Relaxed structures: PtSnWS6

In PtSnWS6, every S atom was replaced by Se or Te. Each began in the structure of PtSnWS6, and the atoms and the lattice relaxed within its symmetry.

PtSnWSe6 (P3m1), held on the lattice of PtSnWS6, relaxed in rev-vdW-DF2 (VASP):
{"group": "P3m1", "cell": {"a": 3.506, "c": 16.843}, "sites": [["Pt", "1a", 0, 0, 0.005], ["Se", "1b", "1/3", "2/3", 0.0893], ["Se", "1b", "1/3", "2/3", 0.4192], ["Se", "1b", "1/3", "2/3", 0.7709], ["Se", "1c", "2/3", "1/3", 0.2322], ["Se", "1c", "2/3", "1/3", 0.5687], ["Se", "1c", "2/3", "1/3", 0.9198], ["Sn", "1a", 0, 0, 0.6696], ["W", "1a", 0, 0, 0.3255]]}
